In6Al2N7As (Cm)

The starting structure is that of InN (P6_3mc), with 1/4 of the In replaced by Al and 1/8 of the N replaced by As in one ordered arrangement.

The DFT code relaxed the cell in PBE, with the DFT code's soft PAW datasets, plane waves to 420 eV, Gaussian smearing of 0.1 eV. A copy was also relaxed with the machine-learned potential PET-OMAD-S.

Computing times, on virtual CPUs of a shared Intel Xeon (Granite Rapids) server
Method | k-points | One run
PBE | 9×6×9 | 3.1 min on 8 CPUs
PET-OMAD-S | n/a | under 1 s on 1 CPU
One run is the wall time to compute the 16-atom cell from scratch, at fixed geometry with those k-points, plus any analysis of its bands, orbitals and charges, which differs between methods.

The density of states is a broadened average over interpolated bands, and can be 20% or more from the value at the Fermi level itself. The k-mesh alone can make changes of about 3% in the density of states, so its trend here is hardly resolved.

The crystal is monoclinic (Cm). Its primitive cell in fractional coordinates:
a, b, c = 3.508, 6.175, 12.3 Å; α, β, γ = 104.5°, 98.2°, 90°
N 0.7342 0.4086 0.4685
N 0.0986 0.4315 0.1972
N 0.2357 0.8992 0.4714
N 0.4629 0.1381 0.9258
N 0.8343 0.1665 0.6686
N 0.9574 0.6068 0.9147
N 0.3375 0.6766 0.675
Al 0.7549 0.0866 0.5098
Al 0.2575 0.5932 0.515
As 0.5889 0.9273 0.1777
In 0.6388 0.3339 0.2775
In 0.0018 0.3348 0.0037
In 0.1436 0.7782 0.2872
In 0.4799 0.8105 0.9598
In 0.3691 0.0429 0.7382
In 0.865 0.5253 0.7299

At 0 K, PET-OMAD-S finds no imaginary vibration in a supercell of 32 atoms.

Formation energy (eV/atom): PBE gives −0.074, PET-OMAD-S gives −0.200
Volume per atom (Å³): PBE gives 15.95, PET-OMAD-S gives 15.40
Bulk modulus (GPa): PET-OMAD-S gives 122
Density of states within 0.4 eV of E_F (states/eV per atom): PBE gives 0.06

It has no band gap in PBE.